Computed properties of Hf3V2S2Se8 (P3m1)

The starting structure is that of HfSe2 (P-3m1), with 1/5 of the Se replaced by S and 2/5 of the Hf replaced by V in one ordered arrangement.

VASP relaxed the cell in PBE+D3(BJ), with PBE PAW potentials (S, V_sv, Se, Hf_pv), a 500 eV cutoff, Gaussian smearing of 0.1 eV.

Computing times, on virtual CPUs of a shared server
Method | k-points | One run
PBE+D3(BJ) (VASP) | 11×11×1 | 16 min on 16 CPUs
One run is the wall time to compute the 15-atom cell from scratch, at fixed geometry with those k-points, plus any analysis of its bands, orbitals and charges, which differs between methods.

A machine-learned potential finds that this structure, once disturbed, distorts and gains at least 5 meV per atom. The density of states is a broadened average over interpolated bands, and can be 20% or more from the value at the Fermi level itself. The formation energy's elemental references include the S8 molecule. Bulk Hf3V2S2Se8 was computed with parallel spins. At its relaxed geometry under PBE+D3(BJ), one antiparallel start ends within 15 meV per magnetic atom, so the true order is left open.

Trigonal, P3m1 (No. 156), with a = 3.567 Å, c = 29.335 Å
S 1a (0, 0, 0.1383), 1a (0, 0, 0.9490)
V 1b (1/3, 2/3, 0.9911), 1b (1/3, 2/3, 0.8088)
Se 1c (2/3, 1/3, 0.0426), 1a (0, 0, 0.3423), 1c (2/3, 1/3, 0.2445), 1a (0, 0, 0.5520), 1c (2/3, 1/3, 0.4547), 1a (0, 0, 0.7590), 1c (2/3, 1/3, 0.6645), 1c (2/3, 1/3, 0.8587)
Hf 1b (1/3, 2/3, 0.1876), 1b (1/3, 2/3, 0.3985), 1b (1/3, 2/3, 0.6082)

Formation energy (eV/atom): PBE+D3(BJ) gives −1.084
Spin moment per atom (μB): PBE+D3(BJ) gives 0.14
Volume per atom (Å³): PBE+D3(BJ) gives 21.55
Density of states within 0.4 eV of E_F (states/eV per atom): PBE+D3(BJ) gives 0.40

It has no band gap in PBE+D3(BJ), and the states at the Fermi level are mainly V d. Local-orbital PBE in the program CP2K has no result, as it didn't converge within the allowed steps.